Computed properties of Cu2TiSTe2 (C2/m)

This crystal was derived from Cu2ZrSTe2 (C2/m) by replacing Zr by Ti.

How was it computed?
The geometry is from r2SCAN (our DFT code, 500 eV cutoff) under symmetry constraints. Single-point runs followed with the hybrid HSE06 (our DFT code).

Computing times, on virtual CPUs of a shared AMD EPYC server
Method | k-points | One run
r2SCAN (our DFT code) | 7×4×7 | 75 s on 2 CPUs
MS-B86bl (VASP) | 7×4×7 | not given
r2SCAN+D3(BJ) (our DFT code) | 7×4×7 | 87 s on 1 CPU
HSE06 (our DFT code) | 4×2×4 | 2.8 min on 2 CPUs
HISS+SOC (our DFT code) | 4×2×4 | 5.5 min on 8 CPUs
One run is the wall time to compute the 12-atom cell from scratch, at fixed geometry with those k-points, plus any analysis of its bands, orbitals and charges, which differs between methods.

Spin-orbit coupling is left out of the properties listed below, though the crystal holds Te. The formation energy's elemental references include the S8 molecule. For the thermal conductivity, force constants were fitted to randomly displaced supercells, with k-meshes of their own, for the phonons' Boltzmann equation with three-phonon, four-phonon and isotope scattering. The crystal is perfect, ordered and at its 0 K volume, and conduction and scattering by electrons are left out. With r2SCAN or PBEsol, half of about 90 measured crystals came within a fifth and nine in ten within a factor of 2, not counting the softest and most anharmonic, for which no value is given. Heat that tunnels between modes is added, by Wigner's formula. A random alloy can conduct several times less than an ordered one, and tens of times less if its masses differ widely. A learned potential lacks long-range dipole forces, and is typically 10 to 25% from DFT.

Where are the atoms?
The crystal is monoclinic (C2/m). Its primitive cell in POSCAR format:
Cu2TiSTe2
1.0
0 3.8924 0
-0.9811 0 7.0656
9.5521 -1.9462 0.0906
S Cu Ti Te
2 4 2 4
Direct
0.0872 0.8895 0.1745
0.9128 0.1105 0.8255
0.0381 0.1623 0.0761
0.9619 0.8377 0.9239
0.2866 0.5757 0.5732
0.7134 0.4243 0.4268
0.3614 0.9422 0.7228
0.6386 0.0578 0.2772
0.2492 0.2102 0.4983
0.7508 0.7898 0.5017
0.4214 0.6228 0.8429
0.5786 0.3772 0.1571

What does the calculation predict?
Property | Method and value
Band gap (eV) | r2SCAN gives 0.15, HSE06 gives 0.59
Formation energy (eV/atom) | r2SCAN gives −0.638
Volume per atom (Å³) | r2SCAN gives 21.92
Mean lattice thermal conductivity at 300 K (W/(m K)) | r2SCAN gives 2.93

The machine-learned potential PET-OMat-S disagrees on the mean lattice thermal conductivity at 300 K, giving 2.17 W/(m K).

What is known of its stability?
At 0 K, r2SCAN finds no imaginary vibration at the zone centre.